Relaxed structures: Li2PtH4

In Li2PtH4, every Li atom was replaced by Na or Ag. Each began in the structure of Li2PtH4, and the atoms and the lattice relaxed within its symmetry.

Na2PtH4 (I4/mmm), relaxed in PBEsol (VASP):
{"group": "I4/mmm", "cell": {"a": 5.19, "c": 6.646}, "sites": [["H", "8h", 0.2248, 0.2248, 0], ["Na", "4d", 0, 0.5, 0.25], ["Pt", "2a", 0, 0, 0]]}
